Relaxed structures: TiSiO4

Biaxial strain was applied to TiSiO4 in the (001) plane. Positive strain is tensile. Indices refer to the conventional cell of the ordered crystal (P2). The atoms and the rest of the lattice relaxed, so that the only stress is the imposed one.

TiSiO4 (P2), -0.5% biaxial strain in the (001) plane, relaxed in PBEsol (VASP):
{"group": "P2", "cell": {"a": 5.786, "b": 5.302, "c": 9.248, "beta": 90.14}, "sites": [["O", "2e", 0.0083, 0.5704, 0.3081], ["O", "2e", 0.0796, 0.0441, 0.7713], ["O", "2e", 0.2961, 0.1473, 0.4342], ["O", "2e", 0.3037, 0.6667, 0.8969], ["O", "2e", 0.3383, 0.2844, 0.1271], ["O", "2e", 0.3956, 0.7848, 0.6249], ["Si", "1d", 0.5, 0.9679, 0.5], ["Si", "2e", 0.1921, 0.766, 0.7457], ["Ti", "1c", 0.5, 0.4729, 0], ["Ti", "2e", 0.1422, 0.2659, 0.2777]]}

TiSiO4 (P2), -1% biaxial strain in the (001) plane, relaxed in PBEsol (VASP):
{"group": "P2", "cell": {"a": 5.757, "b": 5.275, "c": 9.257, "beta": 90.31}, "sites": [["O", "2e", 0.0127, 0.5759, 0.3081], ["O", "2e", 0.0852, 0.0496, 0.7714], ["O", "2e", 0.2941, 0.1455, 0.4351], ["O", "2e", 0.3023, 0.6649, 0.8974], ["O", "2e", 0.339, 0.2807, 0.1277], ["O", "2e", 0.3973, 0.7814, 0.6256], ["Si", "1d", 0.5, 0.965, 0.5], ["Si", "2e", 0.1926, 0.7675, 0.746], ["Ti", "1c", 0.5, 0.4696, 0], ["Ti", "2e", 0.1422, 0.2672, 0.2782]]}

TiSiO4 (P2), -1.5% biaxial strain in the (001) plane, relaxed in PBEsol (VASP):
{"group": "P2", "cell": {"a": 5.728, "b": 5.249, "c": 9.266, "beta": 90.47}, "sites": [["O", "2e", 0.017, 0.5811, 0.3081], ["O", "2e", 0.0907, 0.0549, 0.7713], ["O", "2e", 0.2923, 0.1439, 0.4358], ["O", "2e", 0.3011, 0.6634, 0.8978], ["O", "2e", 0.3394, 0.2771, 0.1282], ["O", "2e", 0.3989, 0.778, 0.626], ["Si", "1d", 0.5, 0.9624, 0.5], ["Si", "2e", 0.1932, 0.7689, 0.7463], ["Ti", "1c", 0.5, 0.4662, 0], ["Ti", "2e", 0.1421, 0.2685, 0.2785]]}

TiSiO4 (P2), -1.5% biaxial strain in the (001) plane, other dimensions held, relaxed in PBEsol (VASP):
{"group": "P2", "cell": {"a": 5.728, "b": 5.249, "c": 9.232, "beta": 90.1}, "sites": [["O", "2e", 0.0138, 0.4208, 0.6915], ["O", "2e", 0.0875, 0.9469, 0.228], ["O", "2e", 0.2899, 0.8552, 0.5608], ["O", "2e", 0.2976, 0.336, 0.0996], ["O", "2e", 0.3437, 0.7224, 0.8691], ["O", "2e", 0.4029, 0.2205, 0.3716], ["Si", "1d", 0.5, 0.036, 0.5], ["Si", "2e", 0.1933, 0.2318, 0.2522], ["Ti", "1c", 0.5, 0.5321, 0], ["Ti", "2e", 0.142, 0.7324, 0.7194]]}
